Crystal record: Pb4Si5C3 (P3m1)

Pb4Si5C3 was modelled from Sn4Si5C3 (P3m1; itself made from Si by substitution) by replacing Sn by Pb.

VASP relaxed the cell in r2SCAN, with PBE PAW potentials (C, Si, Pb_d), a 520 eV cutoff, Gaussian smearing of 0.1 eV. That geometry also served for the hybrid HSE06 (VASP).

Computing times, on virtual CPUs of a shared Intel Xeon server
Method | k-points | One run
r2SCAN (VASP) | 10×10×2 | not given
r2SCAN (GPAW) | 10×10×2 | 12 min on 8 CPUs
rMS-RPBEl (VASP) | 10×10×2 | not given
revTPSS (VASP) | 10×10×2 | not given
HSE06 (VASP) | 10×10×2 | not given
One run is the wall time to compute the 12-atom cell from scratch, at fixed geometry with those k-points, plus any analysis of its bands, orbitals and charges, which differs between methods. HSE06 (VASP) takes its exact exchange from every second k-point along each axis.

An atom moved by 0.8 Å as the cell relaxed, so its bonds may not be those that it was built with. The cell's proportions changed by 34% as it relaxed. A machine-learned potential finds that this structure, once disturbed, distorts and gains at least 92 meV per atom. The formation energy's elemental references include diamond-cubic C. HSE06 tends to make a metal's bands too wide and its moments too large, so a GGA is often nearer to measurement. The density of states is a broadened average over interpolated bands, and can be 20% or more from the value at the Fermi level itself.

data_Pb4Si5C3
_symmetry_space_group_name_H-M 'P3m1'
_symmetry_Int_Tables_number 156
_cell_length_a 3.477
_cell_length_b 3.477
_cell_length_c 24.05
_cell_angle_alpha 90
_cell_angle_beta 90
_cell_angle_gamma 120
loop_
_atom_site_label
_atom_site_fract_x
_atom_site_fract_y
_atom_site_fract_z
C1 0.3333 0.6667 0.4221
C2 0.6667 0.3333 0.5589
C3 0.6667 0.3333 0.9731
Si1 0.6667 0.3333 0.045
Si2 0.3333 0.6667 0.3457
Si3 0 0 0.2983
Si4 0 0 0.5809
Si5 0 0 0.6799
Pb1 0 0 0.1829
Pb2 0.6667 0.3333 0.461
Pb3 0.3333 0.6667 0.7746
Pb4 0.3333 0.6667 0.9275

Property | r2SCAN | HSE06
Formation energy (eV/atom) | 0.757 | n/a
Volume per atom (Å³) | 20.99 | n/a
Density of states within 0.4 eV of E_F (states/eV per atom) | 0.25 | 0.19

It has no band gap in r2SCAN, and the states at the Fermi level are mainly Pb p and Si p. It has none in HSE06 either.

At 0 K, the machine-learned potential PET-OMat-S finds a vibration that is very soft or unstable. In r2SCAN it is unstable against its elements.